Rh4Zn3Sb (I4/mmm)

The starting structure is a calculated one from the Alexandria database (agm005949395).

How was it computed?
Structure relaxed by r2SCAN in our DFT code. Also run on that structure: the hybrid HSE06 (our DFT code). Relaxed separately: PBEsol (our DFT code) and the machine-learned potential PET-MAD-S 1.6.

Computing times, on virtual CPUs of a shared AMD EPYC server
Method | k-points | One run
r2SCAN (our DFT code) | 8×8×8 | 66 s on 1 CPU
r2SCAN (VASP) | 8×8×8 | not given
PBEsol (our DFT code) | 8×8×8 | 54 s on 1 CPU
MS-B86bl (VASP) | 8×8×8 | not given
r2SCAN+SOC (our DFT code) | 8×8×8 | 64 s on 2 CPUs
HSE06 (our DFT code) | 7×7×7 | 64 s on 6 CPUs
PET-MAD-S 1.6 | n/a | under 1 s on 1 CPU
PBEsol+DMFT (w2dynamics) | 10×10×10 | not given
One run is the wall time to compute the 8-atom cell from scratch, at fixed geometry with those k-points, plus any analysis of its bands, orbitals and charges, which differs between methods. DMFT's k-points and times are for primitive cells, which can have fewer atoms, and one run covers its bands and all the iterations of its loop.

HSE06 tends to make a metal's bands too wide and its moments too large, so a GGA is often nearer to measurement. The density of states is a broadened average over interpolated bands, and can be 20% or more from the value at the Fermi level itself.

Where are the atoms?
data_Rh4Zn3Sb
_symmetry_space_group_name_H-M 'I4/mmm'
_symmetry_Int_Tables_number 139
_cell_length_a 4.324
_cell_length_b 4.324
_cell_length_c 12.079
_cell_angle_alpha 90
_cell_angle_beta 90
_cell_angle_gamma 90
loop_
_atom_site_label
_atom_site_fract_x
_atom_site_fract_y
_atom_site_fract_z
Zn1 0 0 0
Zn2 0 0 0.2441
Rh1 0 0.5 0.1256
Sb1 0 0 0.5

What is known of its stability?
At 0 K, PBEsol finds no imaginary vibration at the zone centre.

What does the calculation predict?
Property | r2SCAN | HSE06 | PBEsol | PET-MAD-S 1.6
Formation energy (eV/atom) | −0.506 | n/a | −0.460 | −0.496
Volume per atom (Å³) | 14.12 | n/a | 13.94 | 14.12
Bulk modulus (GPa) | n/a | n/a | 199 | 169
Density of states at E_F (states/eV per atom) | 0.20 | 0.13 | 0.21 | n/a
Shear modulus (GPa) | n/a | n/a | 85 | 75
Debye temperature from elasticity (K) | n/a | n/a | 387 | 364
Highest phonon at Γ (cm⁻¹) | n/a | n/a | 230 | 221

It has no band gap in r2SCAN, and the states at the Fermi level are mainly Rh d. It has none in HSE06 either. Dynamical mean-field theory (PBEsol+DMFT in w2dynamics; U = 4.5 eV and J = 0.67 eV on Rh d; a static U of 2 eV on Sb p) describes the paramagnet at 600 K. Such results depend on U and J, and some true Mott insulators stay metals. The paramagnet is a Fermi liquid. It has a mass enhancement of 1.1 and no large unscreened d moment.